Relaxed structures: Ge2Bi2Se5

Films of Ge2Bi2Se5 with (010) faces were cut to different thicknesses. Each has the bulk's composition, and bare surfaces. Indices refer to the conventional cell of the ordered crystal (Cm). The in-plane lattice was held at the bulk's, and all atoms relaxed.

The (010) surface of Ge2Bi2Se5 (Cm), 5.7 Å film, relaxed in r2SCAN (VASP):
18
Lattice="9.6264 -0.1285 0 -0.2858 9.0972 0 0 0 15.8648" pbc="T T F"
Se 8.725 2.487 6.413
Se 3.06 0.856 6.518
Ge 9.383 -0.001 6.592
Bi 1.613 3.626 6.568
Se 6.667 8.07 6.618
Ge 5.458 1.916 6.696
Bi 7.573 5.299 6.711
Se 0.775 6.318 6.679
Se 4.784 4.433 6.796
Se -0.172 9.046 9.069
Bi 2.902 0.815 9.153
Se 5.731 1.706 9.185
Se 1.997 3.585 9.247
Ge 0.502 6.529 9.169
Ge 4.427 4.612 9.273
Se 7.731 5.34 9.347
Bi 6.283 8.11 9.297
Se 3.769 7.1 9.452

The (010) surface of Ge2Bi2Se5 (Cm), 5.7 Å film, relaxed in PBEsol (GPAW):
18
Lattice="9.1993 -0.0024 0 -0.1549 9.0211 0 0 0 15.8648" pbc="T T F"
Se 8.247 2.582 6.34
Se 2.879 0.843 6.571
Bi 1.621 3.563 6.578
Se 0.881 6.38 6.589
Se 6.377 8.162 6.628
Ge 9.041 0.07 6.72
Se 4.576 4.464 6.663
Bi 7.336 5.363 6.65
Ge 5.385 1.938 6.778
Ge 4.364 4.582 9.145
Ge 0.708 6.45 9.087
Bi 2.814 0.854 9.214
Se 1.854 3.653 9.237
Se -0.101 8.976 9.202
Se 5.559 1.868 9.276
Se 7.401 5.352 9.294
Bi 6.144 8.073 9.286
Se 3.57 7.094 9.525

The (010) surface of Ge2Bi2Se5 (Cm), 8.6 Å film, relaxed in r2SCAN (VASP):
27
Lattice="9.6264 -0.1285 0 -0.2858 9.0972 0 0 0 18.7297" pbc="T T F"
Se 3.065 0.992 6.508
Bi 1.606 3.582 6.516
Bi 7.565 5.45 6.518
Se 6.797 8.105 6.487
Se 8.751 2.395 6.577
Ge 9.435 0.002 6.705
Ge 5.354 1.977 6.689
Se 4.824 4.417 6.704
Se 0.704 6.224 6.723
Bi 2.919 0.783 9.365
Se 5.718 1.739 9.365
Se 2.084 3.624 9.365
Ge 4.518 4.686 9.365
Se 7.617 5.262 9.365
Ge 0.446 6.369 9.365
Se 3.696 7.092 9.365
Bi 6.226 8.088 9.365
Se -0.184 8.921 9.365
Ge 9.435 0.002 12.025
Ge 5.354 1.977 12.041
Se 4.824 4.417 12.026
Se 0.704 6.224 12.006
Se 3.065 0.992 12.221
Se 8.751 2.395 12.153
Bi 1.606 3.582 12.213
Bi 7.565 5.45 12.212
Se 6.797 8.105 12.243

The (010) surface of Ge2Bi2Se5 (Cm), 8.6 Å film, relaxed in PBEsol (GPAW):
27
Lattice="9.1993 -0.0024 0 -0.1549 9.0211 0 0 0 18.7297" pbc="T T F"
Se 2.9 0.957 6.523
Se 8.303 2.534 6.461
Bi 1.626 3.574 6.513
Bi 7.324 5.521 6.532
Se 6.507 8.18 6.518
Ge 9.046 0.134 6.732
Ge 5.236 1.98 6.731
Se 4.631 4.422 6.724
Se 0.835 6.273 6.748
Bi 2.797 0.816 9.365
Se 5.577 1.847 9.365
Se 1.927 3.636 9.365
Ge 4.416 4.622 9.365
Se 7.357 5.277 9.365
Ge 0.666 6.324 9.365
Se 3.495 7.037 9.365
Bi 6.068 8.042 9.365
Se -0.118 8.884 9.365
Ge 9.046 0.134 11.997
Ge 5.236 1.98 11.999
Se 4.631 4.422 12.005
Se 0.835 6.273 11.981
Se 2.9 0.957 12.206
Bi 1.626 3.574 12.216
Bi 7.324 5.521 12.198
Se 6.507 8.18 12.212
Se 8.303 2.534 12.268

The (010) surface of Ge2Bi2Se5 (Cm), 11.5 Å film, relaxed in r2SCAN (VASP):
36
Lattice="9.6264 -0.1285 0 -0.2858 9.0972 0 0 0 21.5945" pbc="T T F"
Se 8.717 2.472 6.338
Se 3.059 0.882 6.37
Bi 1.584 3.615 6.438
Se 6.689 8.076 6.44
Ge 9.395 -0.011 6.466
Se 0.759 6.306 6.498
Ge 5.437 1.915 6.588
Se 4.781 4.42 6.625
Bi 7.552 5.347 6.553
Bi 2.897 0.777 9.037
Ge 0.533 6.523 9.017
Se -0.18 9.02 8.966
Se 5.713 1.72 9.107
Se 2.045 3.588 9.147
Ge 4.468 4.628 9.12
Se 7.744 5.343 9.214
Bi 6.262 8.132 9.176
Se 3.752 7.092 9.265
Se 8.709 2.479 12.329
Se 3.074 0.859 12.38
Bi 1.591 3.648 12.419
Se 6.715 8.073 12.448
Ge 9.424 0.015 12.475
Se 0.757 6.333 12.488
Ge 5.489 1.91 12.578
Se 4.776 4.407 12.629
Bi 7.567 5.261 12.557
Bi 2.882 0.863 15.041
Ge 0.481 6.527 15.006
Se -0.175 9.033 14.97
Se 5.715 1.694 15.097
Ge 4.439 4.602 15.129
Se 2.019 3.591 15.155
Se 7.729 5.366 15.225
Bi 6.254 8.099 15.157
Se 3.761 7.085 15.256

The (010) surface of Ge2Bi2Se5 (Cm), 11.5 Å film, relaxed in PBEsol (GPAW):
36
Lattice="9.1993 -0.0024 0 -0.1549 9.0211 0 0 0 21.5945" pbc="T T F"
Se 8.273 2.566 6.34
Se 2.885 0.892 6.477
Bi 1.612 3.582 6.529
Se 6.431 8.163 6.503
Se 4.589 4.428 6.62
Bi 7.335 5.413 6.584
Se 0.857 6.372 6.561
Ge 9.045 0.072 6.721
Ge 5.334 1.952 6.764
Ge 0.711 6.446 9.12
Bi 2.799 0.832 9.173
Se 1.906 3.641 9.237
Ge 4.405 4.596 9.151
Bi 6.109 8.093 9.229
Se 5.537 1.863 9.312
Se 7.401 5.349 9.268
Se -0.121 8.942 9.254
Se 3.549 7.068 9.384
Se 8.226 2.556 12.211
Se 2.879 0.839 12.326
Se 4.556 4.431 12.341
Se 0.86 6.375 12.282
Ge 9.082 0.084 12.444
Bi 1.587 3.584 12.366
Bi 7.321 5.341 12.422
Se 6.428 8.15 12.357
Ge 5.388 1.934 12.475
Ge 0.656 6.463 14.83
Ge 4.368 4.583 14.874
Bi 2.813 0.904 15.01
Se 5.534 1.86 15.033
Se -0.088 8.94 14.975
Se 1.909 3.653 15.091
Se 7.407 5.401 15.118
Bi 6.134 8.091 15.066
Se 3.596 7.077 15.254
